Trigonal Cd4Mg2S3Se3 from first principles

This crystal was built from Cd4Zn2S3Se3 (P3m1; itself made from CdSe by substitution) by replacing Zn by Mg.

Structure relaxed by PBEsol in the program GPAW. Also run on that structure: the hybrid HSE06 (VASP) and rSCAN (VASP). Relaxed separately: the machine-learned potential MACE-MPA-0.

Computing times, on virtual CPUs of a shared server
Method | k-points | One run
PBEsol (GPAW) | 7×7×1 | 2.5 min on 2 CPUs
rSCAN (VASP) | 7×7×1 | not given
HSE06 (VASP) | 4×4×1 | not given
MACE-MPA-0 | n/a | under 1 s on 1 CPU
One run is the wall time to compute the 12-atom cell from scratch, at fixed geometry with those k-points, plus any analysis of its bands, orbitals and charges, which differs between methods.

The formation energy's elemental references include the S8 molecule.

data_Cd4Mg2S3Se3
_symmetry_space_group_name_H-M 'P3m1'
_symmetry_Int_Tables_number 156
_cell_length_a 4.176
_cell_length_b 4.176
_cell_length_c 20.366
_cell_angle_alpha 90
_cell_angle_beta 90
_cell_angle_gamma 120
loop_
_atom_site_label
_atom_site_fract_x
_atom_site_fract_y
_atom_site_fract_z
S1 0 0 0.8695
S2 0.3333 0.6667 0.3769
S3 0 0 0.5394
Mg1 0.3333 0.6667 0.8376
Mg2 0.3333 0.6667 0.168
Se1 0.3333 0.6667 0.711
Se2 0.3333 0.6667 0.0413
Se3 0 0 0.209
Cd1 0 0 0.6631
Cd2 0.3333 0.6667 0.5011
Cd3 0 0 0.3384
Cd4 0 0 0.993

Property | Method and value
Band gap (eV) | PBEsol gives 1.09, HSE06 gives 2.19, rSCAN gives 1.66
Formation energy (eV/atom) | PBEsol gives −0.828, MACE-MPA-0 gives −0.856
Volume per atom (Å³) | PBEsol gives 25.63, MACE-MPA-0 gives 27.23
Bulk modulus (GPa) | MACE-MPA-0 gives 46
Harmonic-mean electron mass (m_e) | PBEsol gives 0.135, rSCAN gives 0.175
Harmonic-mean hole mass (m_e) | PBEsol gives 0.40, rSCAN gives 0.48

In PBEsol the gap is direct; the valence edge is mainly Se p; the conduction edge is mainly Cd s and S s.

At 0 K, MACE-MPA-0 finds no imaginary vibration in a supercell of 48 atoms.